Relaxed structures: TaFeNi2

Superlattices of TaFeNi2 and NbFeNi2 were built with (110) interfaces. Each has n planes of Ta and then n of Nb, and n was varied. Each stands free: its atoms and lattice relaxed, so the two kinds of layer share one in-plane lattice. The two pure crystals are given unstrained, in the same structure.

TaFeNi2 (P4/mmm), spin-polarized, relaxed in LDA (GPAW):
{"group": "P4/mmm", "cell": {"a": 3.521, "c": 3.705}, "sites": [["Fe", "1c", 0.5, 0.5, 0], ["Ni", "2e", 0, 0.5, 0.5], ["Ta", "1a", 0, 0, 0]]}

NbFeNi2 (P4/mmm), spin-polarized, relaxed in LDA (GPAW):
{"group": "P4/mmm", "cell": {"a": 3.513, "c": 3.711}, "sites": [["Fe", "1c", 0.5, 0.5, 0], ["Nb", "1a", 0, 0, 0], ["Ni", "2e", 0, 0.5, 0.5]]}
